Relaxed structures: Sr2RuSnO6

In Sr2RuSnO6, every Ru atom was replaced by Zr or Ta. Each began in the structure of Sr2RuSnO6, and the atoms and the lattice relaxed within its symmetry.

Sr2ZrSnO6 (P4/mmm), held on the lattice of Sr2RuSnO6, relaxed in PBEsol (VASP):
{"group": "P4/mmm", "cell": {"a": 3.95, "c": 8.121}, "sites": [["O", "2e", 0, 0.5, 0.5], ["O", "2f", 0, 0.5, 0], ["O", "2g", 0, 0, 0.2525], ["Sn", "1b", 0, 0, 0.5], ["Sr", "2h", 0.5, 0.5, 0.2534], ["Zr", "1a", 0, 0, 0]]}
